Relaxed structures: Zr3S5Te

Hydrostatic pressure was applied to Zr3S5Te. The atoms and the lattice relaxed at each pressure.

Zr3S5Te (P3m1), relaxed in rVV10 (our DFT code):
{"group": "P3m1", "cell": {"a": 3.745, "c": 18.064}, "sites": [["S", "1b", "1/3", "2/3", 0.0775], ["S", "1b", "1/3", "2/3", 0.7565], ["S", "1c", "2/3", "1/3", 0.239], ["S", "1c", "2/3", "1/3", 0.5966], ["S", "1c", "2/3", "1/3", 0.9178], ["Te", "1b", "1/3", "2/3", 0.4243], ["Zr", "1a", 0, 0, 0.3139], ["Zr", "1a", 0, 0, 0.677], ["Zr", "1a", 0, 0, 0.9975]]}

Zr3S5Te (P3m1), relaxed in LDA (VASP):
{"group": "P3m1", "cell": {"a": 3.624, "c": 17.568}, "sites": [["S", "1b", "1/3", "2/3", 0.0797], ["S", "1b", "1/3", "2/3", 0.7582], ["S", "1c", "2/3", "1/3", 0.237], ["S", "1c", "2/3", "1/3", 0.5933], ["S", "1c", "2/3", "1/3", 0.9153], ["Te", "1b", "1/3", "2/3", 0.428], ["Zr", "1a", 0, 0, 0.315], ["Zr", "1a", 0, 0, 0.6763], ["Zr", "1a", 0, 0, 0.9973]]}

Zr3S5Te (P3m1), relaxed in optPBE-vdW (VASP):
{"group": "P3m1", "cell": {"a": 3.738, "c": 18.529}, "sites": [["S", "1b", "1/3", "2/3", 0.0755], ["S", "1b", "1/3", "2/3", 0.7541], ["S", "1c", "2/3", "1/3", 0.2414], ["S", "1c", "2/3", "1/3", 0.5985], ["S", "1c", "2/3", "1/3", 0.9201], ["Te", "1b", "1/3", "2/3", 0.4215], ["Zr", "1a", 0, 0, 0.3145], ["Zr", "1a", 0, 0, 0.6767], ["Zr", "1a", 0, 0, 0.9977]]}

Zr3S5Te (P3m1), relaxed in r2SCAN+D3(BJ)-ATM (our DFT code):
{"group": "P3m1", "cell": {"a": 3.72, "c": 18.202}, "sites": [["S", "1b", "1/3", "2/3", 0.0759], ["S", "1b", "1/3", "2/3", 0.7543], ["S", "1c", "2/3", "1/3", 0.2412], ["S", "1c", "2/3", "1/3", 0.598], ["S", "1c", "2/3", "1/3", 0.9198], ["Te", "1b", "1/3", "2/3", 0.4218], ["Zr", "1a", 0, 0, 0.3147], ["Zr", "1a", 0, 0, 0.6765], ["Zr", "1a", 0, 0, 0.9977]]}

Zr3S5Te (P3m1), relaxed in HSE06+D3(BJ) (our DFT code):
{"group": "P3m1", "cell": {"a": 3.661, "c": 17.413}, "sites": [["S", "1b", "1/3", "2/3", 0.08], ["S", "1b", "1/3", "2/3", 0.7573], ["S", "1c", "2/3", "1/3", 0.2379], ["S", "1c", "2/3", "1/3", 0.593], ["S", "1c", "2/3", "1/3", 0.916], ["Te", "1b", "1/3", "2/3", 0.4269], ["Zr", "1a", 0, 0, 0.3156], ["Zr", "1a", 0, 0, 0.6755], ["Zr", "1a", 0, 0, 0.9979]]}

Zr3S5Te (P3m1), at 1.5 GPa, relaxed in r2SCAN+D3(BJ) (our DFT code):
{"group": "P3m1", "cell": {"a": 3.689, "c": 17.587}, "sites": [["S", "1b", "1/3", "2/3", 0.0788], ["S", "1b", "1/3", "2/3", 0.7575], ["S", "1c", "2/3", "1/3", 0.238], ["S", "1c", "2/3", "1/3", 0.595], ["S", "1c", "2/3", "1/3", 0.9166], ["Te", "1b", "1/3", "2/3", 0.4253], ["Zr", "1a", 0, 0, 0.3146], ["Zr", "1a", 0, 0, 0.6766], ["Zr", "1a", 0, 0, 0.9976]]}

Zr3S5Te (P3m1), at 1.5 GPa, relaxed in rVV10 (our DFT code):
{"group": "P3m1", "cell": {"a": 3.714, "c": 17.654}, "sites": [["S", "1b", "1/3", "2/3", 0.0796], ["S", "1b", "1/3", "2/3", 0.7589], ["S", "1c", "2/3", "1/3", 0.2364], ["S", "1c", "2/3", "1/3", 0.5944], ["S", "1c", "2/3", "1/3", 0.9154], ["Te", "1b", "1/3", "2/3", 0.4269], ["Zr", "1a", 0, 0, 0.3138], ["Zr", "1a", 0, 0, 0.6772], ["Zr", "1a", 0, 0, 0.9973]]}

Zr3S5Te (P3m1), at 1.5 GPa, relaxed in LDA (VASP):
{"group": "P3m1", "cell": {"a": 3.595, "c": 17.204}, "sites": [["S", "1b", "1/3", "2/3", 0.0818], ["S", "1b", "1/3", "2/3", 0.7607], ["S", "1c", "2/3", "1/3", 0.2344], ["S", "1c", "2/3", "1/3", 0.5912], ["S", "1c", "2/3", "1/3", 0.9129], ["Te", "1b", "1/3", "2/3", 0.4304], ["Zr", "1a", 0, 0, 0.3148], ["Zr", "1a", 0, 0, 0.6766], ["Zr", "1a", 0, 0, 0.9972]]}

Zr3S5Te (P3m1), at 1.5 GPa, relaxed in optPBE-vdW (VASP):
{"group": "P3m1", "cell": {"a": 3.706, "c": 17.93}, "sites": [["S", "1b", "1/3", "2/3", 0.0783], ["S", "1b", "1/3", "2/3", 0.7571], ["S", "1c", "2/3", "1/3", 0.2383], ["S", "1c", "2/3", "1/3", 0.5954], ["S", "1c", "2/3", "1/3", 0.917], ["Te", "1b", "1/3", "2/3", 0.4252], ["Zr", "1a", 0, 0, 0.3144], ["Zr", "1a", 0, 0, 0.6768], ["Zr", "1a", 0, 0, 0.9975]]}

Zr3S5Te (P3m1), at 1.5 GPa, relaxed in HSE06+D3(BJ) (our DFT code):
{"group": "P3m1", "cell": {"a": 3.635, "c": 17.088}, "sites": [["S", "1b", "1/3", "2/3", 0.0816], ["S", "1b", "1/3", "2/3", 0.7593], ["S", "1c", "2/3", "1/3", 0.236], ["S", "1c", "2/3", "1/3", 0.5913], ["S", "1c", "2/3", "1/3", 0.9139], ["Te", "1b", "1/3", "2/3", 0.4289], ["Zr", "1a", 0, 0, 0.3156], ["Zr", "1a", 0, 0, 0.6757], ["Zr", "1a", 0, 0, 0.9977]]}

Zr3S5Te (P3m1), at 3 GPa, relaxed in r2SCAN+D3(BJ) (our DFT code):
{"group": "P3m1", "cell": {"a": 3.664, "c": 17.28}, "sites": [["S", "1b", "1/3", "2/3", 0.0805], ["S", "1b", "1/3", "2/3", 0.7593], ["S", "1c", "2/3", "1/3", 0.2362], ["S", "1c", "2/3", "1/3", 0.5932], ["S", "1c", "2/3", "1/3", 0.9148], ["Te", "1b", "1/3", "2/3", 0.4274], ["Zr", "1a", 0, 0, 0.3146], ["Zr", "1a", 0, 0, 0.6767], ["Zr", "1a", 0, 0, 0.9975]]}

Zr3S5Te (P3m1), at 3 GPa, relaxed in rVV10 (our DFT code):
{"group": "P3m1", "cell": {"a": 3.686, "c": 17.387}, "sites": [["S", "1b", "1/3", "2/3", 0.0811], ["S", "1b", "1/3", "2/3", 0.7606], ["S", "1c", "2/3", "1/3", 0.2346], ["S", "1c", "2/3", "1/3", 0.5928], ["S", "1c", "2/3", "1/3", 0.9137], ["Te", "1b", "1/3", "2/3", 0.4289], ["Zr", "1a", 0, 0, 0.3137], ["Zr", "1a", 0, 0, 0.6774], ["Zr", "1a", 0, 0, 0.9972]]}

Zr3S5Te (P3m1), at 3 GPa, relaxed in LDA (VASP):
{"group": "P3m1", "cell": {"a": 3.57, "c": 16.966}, "sites": [["S", "1b", "1/3", "2/3", 0.0833], ["S", "1b", "1/3", "2/3", 0.7624], ["S", "1c", "2/3", "1/3", 0.2326], ["S", "1c", "2/3", "1/3", 0.5896], ["S", "1c", "2/3", "1/3", 0.9112], ["Te", "1b", "1/3", "2/3", 0.4321], ["Zr", "1a", 0, 0, 0.3148], ["Zr", "1a", 0, 0, 0.6768], ["Zr", "1a", 0, 0, 0.9971]]}

Zr3S5Te (P3m1), at 3 GPa, relaxed in optPBE-vdW (VASP):
{"group": "P3m1", "cell": {"a": 3.677, "c": 17.578}, "sites": [["S", "1b", "1/3", "2/3", 0.0802], ["S", "1b", "1/3", "2/3", 0.7592], ["S", "1c", "2/3", "1/3", 0.2361], ["S", "1c", "2/3", "1/3", 0.5934], ["S", "1c", "2/3", "1/3", 0.9148], ["Te", "1b", "1/3", "2/3", 0.4277], ["Zr", "1a", 0, 0, 0.3144], ["Zr", "1a", 0, 0, 0.6769], ["Zr", "1a", 0, 0, 0.9973]]}

Zr3S5Te (P3m1), at 3 GPa, relaxed in HSE06+D3(BJ) (our DFT code):
{"group": "P3m1", "cell": {"a": 3.611, "c": 16.86}, "sites": [["S", "1b", "1/3", "2/3", 0.0829], ["S", "1b", "1/3", "2/3", 0.7609], ["S", "1c", "2/3", "1/3", 0.2344], ["S", "1c", "2/3", "1/3", 0.5899], ["S", "1c", "2/3", "1/3", 0.9124], ["Te", "1b", "1/3", "2/3", 0.4304], ["Zr", "1a", 0, 0, 0.3155], ["Zr", "1a", 0, 0, 0.6759], ["Zr", "1a", 0, 0, 0.9976]]}

Zr3S5Te (P3m1), at 6 GPa, relaxed in r2SCAN+D3(BJ) (our DFT code):
{"group": "P3m1", "cell": {"a": 3.616, "c": 16.891}, "sites": [["S", "1b", "1/3", "2/3", 0.0828], ["S", "1b", "1/3", "2/3", 0.7619], ["S", "1c", "2/3", "1/3", 0.2334], ["S", "1c", "2/3", "1/3", 0.5907], ["S", "1c", "2/3", "1/3", 0.9121], ["Te", "1b", "1/3", "2/3", 0.4304], ["Zr", "1a", 0, 0, 0.3146], ["Zr", "1a", 0, 0, 0.6769], ["Zr", "1a", 0, 0, 0.9973]]}

Zr3S5Te (P3m1), at 6 GPa, relaxed in rVV10 (our DFT code):
{"group": "P3m1", "cell": {"a": 3.635, "c": 17.036}, "sites": [["S", "1b", "1/3", "2/3", 0.0833], ["S", "1b", "1/3", "2/3", 0.7632], ["S", "1c", "2/3", "1/3", 0.2318], ["S", "1c", "2/3", "1/3", 0.5904], ["S", "1c", "2/3", "1/3", 0.9113], ["Te", "1b", "1/3", "2/3", 0.4316], ["Zr", "1a", 0, 0, 0.3137], ["Zr", "1a", 0, 0, 0.6776], ["Zr", "1a", 0, 0, 0.9971]]}

Zr3S5Te (P3m1), at 6 GPa, relaxed in LDA (VASP):
{"group": "P3m1", "cell": {"a": 3.527, "c": 16.637}, "sites": [["S", "1b", "1/3", "2/3", 0.0856], ["S", "1b", "1/3", "2/3", 0.7648], ["S", "1c", "2/3", "1/3", 0.2302], ["S", "1c", "2/3", "1/3", 0.5872], ["S", "1c", "2/3", "1/3", 0.9089], ["Te", "1b", "1/3", "2/3", 0.4344], ["Zr", "1a", 0, 0, 0.3149], ["Zr", "1a", 0, 0, 0.6769], ["Zr", "1a", 0, 0, 0.9971]]}

Zr3S5Te (P3m1), at 6 GPa, relaxed in optPBE-vdW (VASP):
{"group": "P3m1", "cell": {"a": 3.625, "c": 17.141}, "sites": [["S", "1b", "1/3", "2/3", 0.0828], ["S", "1b", "1/3", "2/3", 0.7621], ["S", "1c", "2/3", "1/3", 0.2329], ["S", "1c", "2/3", "1/3", 0.5906], ["S", "1c", "2/3", "1/3", 0.9119], ["Te", "1b", "1/3", "2/3", 0.431], ["Zr", "1a", 0, 0, 0.3144], ["Zr", "1a", 0, 0, 0.6771], ["Zr", "1a", 0, 0, 0.9972]]}

Zr3S5Te (P3m1), at 6 GPa, relaxed in r2SCAN+D3(BJ)-ATM (our DFT code):
{"group": "P3m1", "cell": {"a": 3.622, "c": 16.926}, "sites": [["S", "1b", "1/3", "2/3", 0.0826], ["S", "1b", "1/3", "2/3", 0.7616], ["S", "1c", "2/3", "1/3", 0.2337], ["S", "1c", "2/3", "1/3", 0.5909], ["S", "1c", "2/3", "1/3", 0.9124], ["Te", "1b", "1/3", "2/3", 0.4301], ["Zr", "1a", 0, 0, 0.3146], ["Zr", "1a", 0, 0, 0.6769], ["Zr", "1a", 0, 0, 0.9973]]}

Zr3S5Te (P3m1), at 6 GPa, relaxed in HSE06+D3(BJ) (our DFT code):
{"group": "P3m1", "cell": {"a": 3.561, "c": 16.569}, "sites": [["S", "1b", "1/3", "2/3", 0.085], ["S", "1b", "1/3", "2/3", 0.7634], ["S", "1c", "2/3", "1/3", 0.2317], ["S", "1c", "2/3", "1/3", 0.5878], ["S", "1c", "2/3", "1/3", 0.91], ["Te", "1b", "1/3", "2/3", 0.433], ["Zr", "1a", 0, 0, 0.3154], ["Zr", "1a", 0, 0, 0.6763], ["Zr", "1a", 0, 0, 0.9974]]}
